Magnetic moments of NbCoPtSi3 (Pmc21)

The starting structure is that of MoPt2Si3 (Pmc21), with the Pt on one of its sites replaced by Co, and Mo replaced by Nb.

VASP relaxed the atoms and the lattice in PBE, with PBE PAW potentials (Si, Co, Nb_pv, Pt), a 520 eV cutoff, Gaussian smearing of 0.1 eV and 8×3×5 k-points along the computed cell's own vectors. The spins are collinear and spin–orbit coupling is left out, so no moment has an orbital part. An atom's moment is the part within a sphere round it, so the atoms' moments needn't add up to the cell's.

Computing times, on virtual CPUs of a shared server
Method | k-points | Work | Runs | Total CPU time
PBE (VASP) | 8×3×5 | 1 cell of 12 atoms, relaxed | 7 | 5.5 h
A total includes any relaxation, mostly from another method's geometry, and further runs for band edges, spin states, other properties or references, whose cells and meshes can differ.

The PBE formation energy is against the pure elements, each relaxed by the same method, and has no fitted corrections. In a test on known compounds, such values lay typically 0.05 eV per atom from measured enthalpies, and over 0.18 in one case of ten. It doesn't show whether the crystal is stable against other compounds.

Property | Method and value
Net spin moment of the 12-atom cell | PBE gives 0.00 μB
Formation energy | PBE gives −0.506 eV/atom
Volume | PBE gives 14.61 Å³ per atom

In PBE the state given has no atom with a moment of 0.1 μB or more, and no gap or one of under 0.1 eV. Its spins started with sizes of 2.5 μB on Co. The crystal was first relaxed from a start with parallel spins, and two other patterns of signs were then tried at that geometry. Both ended with much the same moments as the first. An order that wasn't tried may lie lower. The relaxation kept the symmetry of the atoms and their starting spins. Any distortions of under 0.02 Å were then averaged out.

The crystal is orthorhombic, Pmc21 (No. 26), with a = 3.519 Å, b = 9.339 Å, c = 5.333 Å. These and the sites are of the conventional cell, and the computed one has 12 atoms.

Element | Site | Position | Spin moment in PBE (μB)
Si | 2b | 1/2, 0.4098, 0.1237 | 0.00
Si | 2b | 1/2, 0.2221, 0.7060 | 0.00
Si | 2a | 0, 0.1254, 0.3418 | 0.00
Co | 2a | 0, 0.2808, 0.0031 | 0.00
Nb | 2a | 0, 0.6050, 0.0082 | 0.00
Pt | 2b | 1/2, 0.0373, 0.0185 | 0.00